Magnetic moments of Ga2V2O7 (Fd-3m)

The starting structure is that of In2Mn2O7 (Fd-3m), with Mn replaced by V, and In replaced by Ga.

VASP relaxed the atoms and the lattice in PBE+U, with PBE PAW potentials (O, V_pv, Ga_d), a 520 eV cutoff, Gaussian smearing of 0.05 eV, U = 3.25 eV on V d and 4×4×4 k-points along the computed cell's own vectors. r2SCAN was run once at that geometry, with no U, from the same starting spins. The spins are collinear and spin–orbit coupling is left out, so no moment has an orbital part. An atom's moment is the part within a sphere round it, so the atoms' moments needn't add up to the cell's. In a test, such moments on V to Ni lay typically 0.2 to 0.4 μB from measured ordered moments. In a test, a search of spin orders like the one below ended with antiparallel spins for three in four known antiferromagnets, and with parallel ones for seven in eight ferromagnets.

Computing times, on virtual CPUs of a shared server
Method | k-points | Work | Runs | Total CPU time
PBE+U (VASP) | 4×4×4 | 1 cell of 22 atoms, relaxed | 6 | 1.9 h
r2SCAN (VASP) | 4×4×4 | 1 cell of 22 atoms, fixed geometry | 1 | 58 min
A total includes any relaxation, mostly from another method's geometry, and further runs for band edges, spin states, other properties or references, whose cells and meshes can differ.

A machine-learned potential finds that the relaxed structure, once disturbed, distorts and gains about 163 meV per atom or more. The PBE+U formation energy is against the pure elements, each relaxed by the same method but with no U on V. It includes the fitted corrections of Wang et al. (2021) that the Materials Project uses: −0.687 eV for each O and −1.700 eV for each V. In a test on known compounds, such values lay typically 0.05 eV per atom from measured enthalpies, and over 0.18 in one case of ten. It doesn't show whether the crystal is stable against other compounds.

The crystal is cubic (Fd-3m). Its 22-atom cell in POSCAR format:
Ga2V2O7
1.0
0 4.8451 4.8451
4.8451 0 4.8451
4.8451 4.8451 0
O V Ga
14 4 4
Direct
0.7165 0.7165 0.2835
0.2835 0.2835 0.7165
0.7165 0.2835 0.7165
0.2835 0.7165 0.2835
0.2835 0.7165 0.7165
0.7165 0.2835 0.2835
0.5335 0.5335 0.9665
0.9665 0.9665 0.5335
0.5335 0.9665 0.5335
0.9665 0.5335 0.9665
0.9665 0.5335 0.5335
0.5335 0.9665 0.9665
0.25 0.25 0.25
0 0 0
0.125 0.625 0.625
0.625 0.125 0.625
0.625 0.625 0.125
0.625 0.625 0.625
0.625 0.125 0.125
0.125 0.625 0.125
0.125 0.125 0.625
0.125 0.125 0.125

Spin moments in μB, in the same order of atoms:
PBE+U: 0.02 −0.02 0.00 0.00 0.00 0.00 0.02 −0.02 0.00 0.00 0.00 0.00 0.00 0.00 0.95 0.95 −0.95 −0.95 −0.01 −0.01 0.01 0.01
r2SCAN: −0.02 0.02 0.00 0.00 0.00 0.00 −0.02 0.02 0.00 0.00 0.00 0.00 0.00 0.00 −0.89 −0.89 0.90 0.90 0.01 0.01 −0.01 −0.01

Net spin moment of the 22-atom cell: PBE+U gives 0.00 μB, r2SCAN gives 0.01 μB
Formation energy: PBE+U gives −2.078 eV/atom
Volume: PBE+U gives 10.34 Å³ per atom

In PBE+U the state given has antiparallel spins that cancel, and a gap at the computed k-points. Its spins started with sizes of 3 μB on V. The crystal was first relaxed from a start with parallel spins, and two other patterns of signs were then tried at that geometry. The lower lay 3 meV per atom of V below the first state, so it was relaxed in its turn and is the one given. The first had parallel spins, with a net moment of 4.00 μB for this cell. So small a difference leaves the true order open. The relaxation kept the symmetry of the atoms and their starting spins. Any distortions of under 0.02 Å were then averaged out.